Relaxed structures: Hf4Ti3N7

The amount of P in Hf4Ti3N7 was varied, by putting it in place of one N atom (site 3 of 4) in cells of 42 and 14 atoms. In each cell the atoms and the lattice relaxed.

Hf4Ti3N7 (R-3m), relaxed in PBEsol:
{"group": "R-3m", "cell": {"a": 3.109, "c": 52.885}, "sites": [["Hf", "6c", 0, 0, 0.2864], ["Hf", "6c", 0, 0, 0.4307], ["N", "3b", 0, 0, 0.5], ["N", "6c", 0, 0, 0.0722], ["N", "6c", 0, 0, 0.2115], ["N", "6c", 0, 0, 0.3559], ["Ti", "3a", 0, 0, 0], ["Ti", "6c", 0, 0, 0.1448]]}

P substituting for N (site 3 of 4) in Hf4Ti3N7 (R-3m), 4.76% P, relaxed in r2SCAN:
42
Lattice="-4.7341 2.7335 -0.0005 4.7339 2.7331 0.0011 -1.581 -0.9128 -17.9006" pbc="T T T"
N -1.58 0.909 -16.729
N 1.575 0.91 -16.728
N -0.003 3.643 -16.727
Hf -0.006 0.001 -15.463
Hf 1.576 2.728 -15.463
Hf -1.578 2.733 -15.436
N -3.138 1.833 -14.133
N -0.023 1.833 -14.131
N -1.58 4.531 -14.131
Hf -1.577 0.809 -12.787
Hf 1.49 0.963 -12.787
Hf 0.082 3.692 -12.788
N -0.001 -0.001 -11.383
N 1.577 2.733 -11.382
P -1.581 2.732 -11.272
Ti -3.343 1.714 -10.038
Ti 0.184 1.717 -10.037
Ti 3.157 2.034 -10.036
N -1.58 0.946 -8.851
N -3.127 3.626 -8.851
N -0.033 3.626 -8.849
Ti -1.58 2.732 -7.82
Ti -0.003 0 -7.641
Ti 1.577 2.731 -7.641
N -3.15 1.826 -6.46
N -0.008 1.825 -6.46
N -1.58 4.547 -6.46
Hf -1.578 0.925 -5.196
Hf -3.144 3.637 -5.196
Hf -0.014 3.636 -5.198
N -4.734 2.733 -3.859
N 1.577 2.733 -3.858
N -1.58 2.733 -3.844
Hf -3.154 1.824 -2.515
Hf -0.004 1.824 -2.514
Hf -1.578 4.551 -2.514
N -1.579 0.911 -1.248
N 1.577 0.911 -1.247
N 0 3.644 -1.249
Ti -4.735 2.729 -0.049
Ti -1.575 2.735 -0.032
Ti 1.574 2.735 -0.048

P substituting for N (site 3 of 4) in Hf4Ti3N7 (R-3m), 4.76% P, relaxed in PBEsol:
42
Lattice="-4.7024 2.7153 -0.0005 4.7021 2.7148 0.001 -1.5703 -0.9066 -17.7912" pbc="T T T"
N -1.57 0.902 -16.639
N 1.564 0.904 -16.639
N -0.002 3.619 -16.638
Hf -0.006 0.001 -15.365
Hf 1.565 2.709 -15.365
Hf -1.568 2.715 -15.343
N -3.117 1.82 -14.04
N -0.022 1.82 -14.038
N -1.57 4.501 -14.038
Hf -1.567 0.81 -12.707
Hf 1.485 0.953 -12.706
Hf 0.076 3.664 -12.708
N -0.001 -0.001 -11.3
N 1.566 2.714 -11.3
P -1.57 2.714 -11.182
Ti -3.321 1.703 -9.975
Ti 0.183 1.705 -9.972
Ti 3.135 2.021 -9.972
N -1.569 0.945 -8.8
N -3.102 3.599 -8.8
N -0.037 3.599 -8.798
Ti -1.57 2.714 -7.748
Ti -0.002 0 -7.607
Ti 1.566 2.713 -7.606
N -3.132 1.812 -6.438
N -0.005 1.811 -6.438
N -1.569 4.521 -6.438
Hf -1.568 0.916 -5.165
Hf -3.126 3.614 -5.165
Hf -0.011 3.614 -5.167
N -4.703 2.714 -3.838
N -1.569 2.715 -3.826
N 1.566 2.715 -3.837
Hf -3.133 1.811 -2.504
Hf -0.003 1.812 -2.503
Hf -1.568 4.522 -2.503
N -1.568 0.905 -1.228
N 1.567 0.905 -1.228
N 0 3.62 -1.229
Ti -4.703 2.713 -0.046
Ti -1.566 2.716 -0.032
Ti 1.565 2.716 -0.045

P substituting for N (site 3 of 4) in Hf4Ti3N7 (R-3m), 14.3% P, relaxed in r2SCAN:
14
Lattice="1.5877 2.7501 0 -1.5877 2.7501 0 0 -1.8334 18.4726" pbc="T T T"
N 0 1.833 1.074
Hf 0 3.667 2.36
N 0 0 3.648
Hf 0 1.833 4.945
P 0 3.667 6.783
Ti 0 0 8.469
N 0 1.833 9.552
Ti 0 3.667 10.688
N 0 0 11.962
Hf 0 1.833 13.206
N 0 3.667 14.526
Hf 0 0 15.879
N 0 1.833 17.135
Ti 0 3.667 18.318

P substituting for N (site 3 of 4) in Hf4Ti3N7 (R-3m), 14.3% P, relaxed in PBEsol:
14
Lattice="1.5734 2.7251 0 -1.5734 2.7251 0 0 -1.8168 18.442" pbc="T T T"
N 0 1.817 1.05
Hf 0 3.634 2.344
N 0 0 3.635
Hf 0 1.817 4.918
P 0 3.634 6.782
Ti 0 0 8.482
N 0 1.817 9.545
Ti 0 3.634 10.689
N 0 0 11.929
Hf 0 1.817 13.19
N 0 3.634 14.505
Hf 0 0 15.844
N 0 1.817 17.114
Ti 0 3.634 18.287
